Relaxed structures: AgCd2AlSe4

The Cd and Al atoms of AgCd2AlSe4 were arranged in different patterns on the sites that they share. All patterns used one cell of 16 atoms with 6 of these sites, and the atoms and the lattice relaxed.

AgCd2AlSe4 (P1), relaxed in HSE06 (VASP):
16
Lattice="7.7302 2.0926 0.057 4.4008 -2.0914 6.7082 -0.001 -8.3667 0.0003" pbc="T T T"
Cd 3.678 -6.273 0.748
Cd 3.678 -2.09 0.748
Se 2.255 -4.181 1.242
Se 2.256 0.002 1.242
Se 5.973 -6.275 2.184
Se 5.974 -2.091 2.184
Al 5.97 -8.366 3.587
Al 5.971 -4.183 3.587
Cd 9.593 -6.274 3.848
Cd 9.594 -2.091 3.848
Se 8.131 -8.366 4.697
Se 8.131 -4.182 4.697
Se 4.159 -8.368 5.087
Se 4.159 -4.184 5.087
Ag 12.094 -4.184 6.734
Ag 12.094 0 6.734

AgCd2AlSe4 (P1), relaxed in PBEsol (VASP):
16
Lattice="7.653 2.0811 0.0929 4.389 -2.0809 6.625 0 -8.3244 -0.0002" pbc="T T T"
Cd 3.667 -6.243 0.783
Cd 3.667 -2.081 0.783
Se 2.218 -4.162 1.193
Se 2.218 0 1.193
Se 5.955 -6.243 2.15
Se 5.955 -2.081 2.151
Al 5.932 -8.324 3.566
Al 5.932 -4.162 3.567
Cd 9.508 -6.243 3.822
Cd 9.508 -2.08 3.822
Se 8.09 -8.324 4.681
Se 8.09 -4.162 4.681
Se 4.108 -8.325 5.069
Se 4.108 -4.163 5.069
Ag 11.997 -4.163 6.67
Ag 11.997 -0.001 6.67

AgCd2AlSe4 (P1), relaxed in r2SCAN (VASP):
16
Lattice="7.7024 2.0864 0.0789 4.4043 -2.0865 6.7119 0 -8.3458 0" pbc="T T T"
Cd 3.687 -6.26 0.753
Cd 3.687 -2.087 0.753
Se 2.241 -4.174 1.222
Se 2.241 -0.001 1.222
Se 5.963 -6.259 2.208
Se 5.963 -2.087 2.208
Al 5.966 -8.346 3.611
Al 5.966 -4.173 3.611
Cd 9.581 -6.26 3.853
Cd 9.581 -2.087 3.853
Se 8.123 -8.346 4.714
Se 8.123 -4.173 4.714
Se 4.15 -8.345 5.107
Se 4.15 -4.172 5.107
Ag 12.042 -8.345 6.77
Ag 12.042 -4.172 6.77

AgCd2AlSe4 (P1), P1 order with 58% unlike pairs, relaxed in PBEsol (VASP):
16
Lattice="7.7687 2.0549 0.0098 4.403 -2.1211 6.4311 0.0416 -8.3725 0.0075" pbc="T T T"
Ag 7.803 -2.061 0.132
Cd 3.749 -6.349 0.594
Al 3.671 -2.114 0.654
Se 2.416 -4.118 1.159
Se 2.369 -0.168 1.188
Se 6.057 -6.391 1.843
Se 5.801 -2.059 1.866
Al 5.932 -8.368 3.232
Cd 5.86 -4.308 3.471
Cd 9.642 -2.151 3.745
Cd 9.731 -6.407 3.805
Se 8.08 -0.083 4.339
Se 8.302 -4.291 4.648
Se 4.293 -8.281 4.945
Se 3.983 -4.155 5.159
Ag 4.567 -10.362 6.382

AgCd2AlSe4 (P1), P1 order with 58% unlike pairs, relaxed in r2SCAN (VASP):
16
Lattice="7.8343 2.0567 -0.0104 4.4275 -2.1384 6.4774 0.0505 -8.4124 0.011" pbc="T T T"
Ag 7.885 -2.062 0.153
Cd 3.781 -6.403 0.573
Al 3.698 -2.134 0.655
Se 2.479 -4.143 1.187
Se 2.396 -0.199 1.188
Se 6.096 -6.441 1.857
Se 5.815 -2.061 1.879
Al 5.994 -8.415 3.238
Cd 5.899 -4.345 3.497
Cd 9.814 -6.458 3.808
Cd 9.721 -2.193 3.768
Se 8.128 -0.107 4.338
Se 8.363 -4.339 4.7
Se 4.344 -8.288 4.925
Se 4.014 -4.168 5.191
Ag 4.59 -10.366 6.419

AgCd2AlSe4 (P1), P1 order with 54% unlike pairs, relaxed in HSE06 (VASP):
16
Lattice="7.872 2.0747 0.091 4.5182 -2.0905 6.4733 0.0561 -8.5017 -0.081" pbc="T T T"
Ag 7.978 -2.12 0.21
Cd 3.879 -6.471 0.61
Al 3.679 -2.085 0.677
Se 2.372 -0.161 1.203
Se 2.425 -4.144 1.357
Se 5.794 -2.109 1.735
Se 6.177 -6.338 1.787
Cd 6.018 -8.486 3.238
Cd 5.96 -4.242 3.293
Cd 9.991 -6.462 3.872
Al 9.839 -2.108 3.912
Se 8.481 -0.187 4.463
Se 8.475 -4.14 4.623
Se 3.987 -4.285 4.982
Se 4.295 -8.394 5.116
Ag 4.61 -2.166 6.341

AgCd2AlSe4 (P1), P1 order with 54% unlike pairs, relaxed in PBEsol (VASP):
16
Lattice="7.7903 2.0628 0.0748 4.4583 -2.077 6.4103 0.0437 -8.4081 -0.0595" pbc="T T T"
Ag 7.882 -2.102 0.283
Cd 3.856 -6.398 0.626
Al 3.629 -2.053 0.667
Se 2.3 -0.125 1.166
Se 2.391 -4.125 1.332
Se 6.178 -6.26 1.732
Se 5.741 -2.064 1.752
Cd 5.919 -8.339 3.242
Cd 5.889 -4.203 3.267
Cd 9.846 -6.368 3.822
Al 9.72 -2.087 3.864
Se 8.367 -0.161 4.415
Se 8.354 -4.111 4.56
Se 3.952 -4.318 4.973
Se 4.208 -8.292 5.119
Ag 4.568 -2.175 6.175

AgCd2AlSe4 (P1), P1 order with 54% unlike pairs, relaxed in r2SCAN (VASP):
16
Lattice="7.8566 2.0667 0.1048 4.5215 -2.0848 6.4565 0.0567 -8.4718 -0.0789" pbc="T T T"
Ag 7.975 -2.114 0.304
Cd 3.909 -6.456 0.622
Al 3.667 -2.077 0.679
Se 2.356 -0.153 1.19
Se 2.436 -4.145 1.357
Se 6.229 -6.304 1.756
Se 5.767 -2.094 1.764
Cd 6.001 -8.42 3.244
Cd 5.942 -4.243 3.304
Cd 9.962 -6.431 3.874
Al 9.813 -2.109 3.914
Se 8.46 -0.188 4.457
Se 8.447 -4.135 4.617
Se 3.965 -4.319 4.989
Se 4.274 -8.333 5.123
Ag 4.668 -2.169 6.218

AgCd2AlSe4 (P1), P1 order with 50% unlike pairs, relaxed in HSE06 (VASP):
16
Lattice="7.6636 2.0769 0.0738 4.4012 -2.1619 6.6576 0.0504 -8.4936 0.0151" pbc="T T T"
Ag 7.675 -2.049 0.112
Cd 3.766 -6.446 0.805
Cd 3.577 -2.156 0.763
Se 2.19 -0.022 1.184
Se 2.233 -4.331 1.466
Se 6.033 -6.294 2.144
Se 5.867 -2.262 2.058
Al 5.933 -4.247 3.384
Cd 5.983 -8.575 3.64
Cd 9.65 -6.427 3.848
Al 9.575 -2.201 3.91
Se 8.155 -4.16 4.586
Se 8.405 -0.235 4.705
Se 4.072 -4.314 4.95
Se 4.049 -8.436 5.295
Ag 11.962 -0.11 6.585

AgCd2AlSe4 (P1), P1 order with 50% unlike pairs, relaxed in PBEsol (VASP):
16
Lattice="7.6195 2.0689 0.0797 4.3752 -2.1281 6.56 0.0371 -8.4123 0.0068" pbc="T T T"
Ag 7.649 -2.013 0.142
Cd 3.769 -6.396 0.799
Cd 3.556 -2.115 0.763
Se 2.136 -0.002 1.11
Se 2.227 -4.294 1.404
Se 5.844 -2.201 2.018
Se 6.034 -6.256 2.095
Al 5.896 -4.201 3.338
Cd 5.918 -8.483 3.623
Cd 9.569 -6.338 3.758
Al 9.512 -2.167 3.859
Se 8.107 -4.125 4.539
Se 8.35 -0.19 4.643
Se 4.046 -4.28 4.922
Se 3.971 -8.322 5.246
Ag 11.866 -0.088 6.451

AgCd2AlSe4 (P1), P1 order with 50% unlike pairs, relaxed in r2SCAN (VASP):
16
Lattice="7.6429 2.0698 0.095 4.4084 -2.157 6.6527 0.0522 -8.4714 0.015" pbc="T T T"
Ag 7.677 -1.991 0.148
Cd 3.795 -6.445 0.802
Cd 3.58 -2.159 0.762
Se 2.181 -0.025 1.161
Se 2.241 -4.339 1.455
Se 5.86 -2.247 2.077
Se 6.044 -6.294 2.165
Al 5.935 -4.24 3.39
Cd 5.948 -8.558 3.687
Cd 9.64 -6.414 3.846
Al 9.554 -2.203 3.919
Se 8.144 -4.16 4.596
Se 8.389 -0.237 4.706
Se 4.066 -4.302 4.944
Se 4.012 -8.389 5.341
Ag 4.302 -2.189 6.486
